Relaxed structures: MgCd3S4

In MgCd3S4, every S atom was replaced by O, Se or Te. Each began in the structure of MgCd3S4, and the atoms and the lattice relaxed within its symmetry.

MgCd3S4 (P-43m), relaxed in r2SCAN (our DFT code):
{"group": "P-43m", "cell": {"a": 5.822}, "sites": [["Cd", "3c", 0, 0.5, 0.5], ["Mg", "1a", 0, 0, 0], ["S", "4e", 0.2435, 0.2435, 0.2435]]}

MgCd3S4 (P-43m), relaxed in AM05 (Quantum ESPRESSO):
{"group": "P-43m", "cell": {"a": 5.801}, "sites": [["Cd", "3c", 0, 0.5, 0.5], ["Mg", "1a", 0, 0, 0], ["S", "4e", 0.2451, 0.2451, 0.2451]]}

MgCd3S4 (P-43m), relaxed in LAK (VASP):
{"group": "P-43m", "cell": {"a": 5.89}, "sites": [["Cd", "3c", 0, 0.5, 0.5], ["Mg", "1a", 0, 0, 0], ["S", "4e", 0.2411, 0.2411, 0.2411]]}

MgCd3O4 (P-43m), relaxed in r2SCAN (our DFT code):
{"group": "P-43m", "cell": {"a": 4.938}, "sites": [["Cd", "3c", 0, 0.5, 0.5], ["Mg", "1a", 0, 0, 0], ["O", "4e", 0.2315, 0.2315, 0.2315]]}

MgCd3O4 (P-43m), relaxed in AM05 (Quantum ESPRESSO):
{"group": "P-43m", "cell": {"a": 4.94}, "sites": [["Cd", "3c", 0, 0.5, 0.5], ["Mg", "1a", 0, 0, 0], ["O", "4e", 0.2329, 0.2329, 0.2329]]}

MgCd3O4 (P-43m), relaxed in LAK (VASP):
{"group": "P-43m", "cell": {"a": 5.005}, "sites": [["Cd", "3c", 0, 0.5, 0.5], ["Mg", "1a", 0, 0, 0], ["O", "4e", 0.2295, 0.2295, 0.2295]]}

MgCd3Se4 (P-43m), relaxed in r2SCAN (our DFT code):
{"group": "P-43m", "cell": {"a": 6.086}, "sites": [["Cd", "3c", 0, 0.5, 0.5], ["Mg", "1a", 0, 0, 0], ["Se", "4e", 0.2447, 0.2447, 0.2447]]}

MgCd3Se4 (P-43m), relaxed in AM05 (Quantum ESPRESSO):
{"group": "P-43m", "cell": {"a": 6.064}, "sites": [["Cd", "3c", 0, 0.5, 0.5], ["Mg", "1a", 0, 0, 0], ["Se", "4e", 0.246, 0.246, 0.246]]}

MgCd3Se4 (P-43m), relaxed in LAK (VASP):
{"group": "P-43m", "cell": {"a": 6.175}, "sites": [["Cd", "3c", 0, 0.5, 0.5], ["Mg", "1a", 0, 0, 0], ["Se", "4e", 0.2425, 0.2425, 0.2425]]}

MgCd3Te4 (P-43m), relaxed in AM05 (Quantum ESPRESSO):
{"group": "P-43m", "cell": {"a": 6.506}, "sites": [["Cd", "3c", 0, 0.5, 0.5], ["Mg", "1a", 0, 0, 0], ["Te", "4e", 0.2485, 0.2485, 0.2485]]}

MgCd3Te4 (P-43m), relaxed in LAK (VASP):
{"group": "P-43m", "cell": {"a": 6.653}, "sites": [["Cd", "3c", 0, 0.5, 0.5], ["Mg", "1a", 0, 0, 0], ["Te", "4e", 0.2456, 0.2456, 0.2456]]}

MgCd3Se4 (P-43m), held on the lattice of MgCd3S4, relaxed in r2SCAN (our DFT code):
{"group": "P-43m", "cell": {"a": 5.822}, "sites": [["Cd", "3c", 0, 0.5, 0.5], ["Mg", "1a", 0, 0, 0], ["Se", "4e", 0.2433, 0.2433, 0.2433]]}

MgCd3Se4 (P-43m), held on the lattice of MgCd3S4, relaxed in PBEsol (VASP):
{"group": "P-43m", "cell": {"a": 5.788}, "sites": [["Cd", "3c", 0, 0.5, 0.5], ["Mg", "1a", 0, 0, 0], ["Se", "4e", 0.2439, 0.2439, 0.2439]]}

MgCd3Se4 (P-43m), held on the lattice of MgCd3S4, relaxed in AM05 (Quantum ESPRESSO):
{"group": "P-43m", "cell": {"a": 5.801}, "sites": [["Cd", "3c", 0, 0.5, 0.5], ["Mg", "1a", 0, 0, 0], ["Se", "4e", 0.2445, 0.2445, 0.2445]]}

MgCd3Se4 (P-43m), held on the lattice of MgCd3S4, relaxed in LAK (VASP):
{"group": "P-43m", "cell": {"a": 5.89}, "sites": [["Cd", "3c", 0, 0.5, 0.5], ["Mg", "1a", 0, 0, 0], ["Se", "4e", 0.2413, 0.2413, 0.2413]]}
